Hexagonal ScNbSe2Te2 from first principles

ScNbSe2Te2 was modelled from ScVSe2Te2 (P-6m2; itself made from MoSe2 by substitution) by replacing V by Nb.

Structure relaxed by PBE+D3(BJ) in the program GPAW.

Computing times, on virtual CPUs of a shared server
Method | k-points | One run
PBE+D3(BJ) (GPAW) | 12×12×3 | 3.8 min on 4 CPUs
One run is the wall time to compute the 6-atom cell from scratch, at fixed geometry with those k-points, plus any analysis of its bands, orbitals and charges, which differs between methods.

A machine-learned potential finds that this structure, once disturbed, distorts and gains at least 41 meV per atom. The density of states is a broadened average over interpolated bands, and can be 20% or more from the value at the Fermi level itself.

Property | PBE+D3(BJ)
Formation energy (eV/atom) | −0.767
Volume per atom (Å³) | 24.61
Density of states at E_F (states/eV per atom) | 0.96

It has no band gap in PBE+D3(BJ), and the states at the Fermi level are mainly Nb d and Se p.

The crystal is hexagonal (P-6m2). Its primitive cell in JSON:
{"lattice_angstrom": [[3.7386, 0.0, 0.0], [-1.8693, 3.2377, 0.0], [0.0, 0.0, 12.1973]], "species": ["Sc", "Nb", "Se", "Se", "Te", "Te"], "fractional": [[0.6667, 0.3333, 0.5], [0.3333, 0.6667, 0.0], [0.3333, 0.6667, 0.6265], [0.3333, 0.6667, 0.3735], [0.6667, 0.3333, 0.1465], [0.6667, 0.3333, 0.8535]]}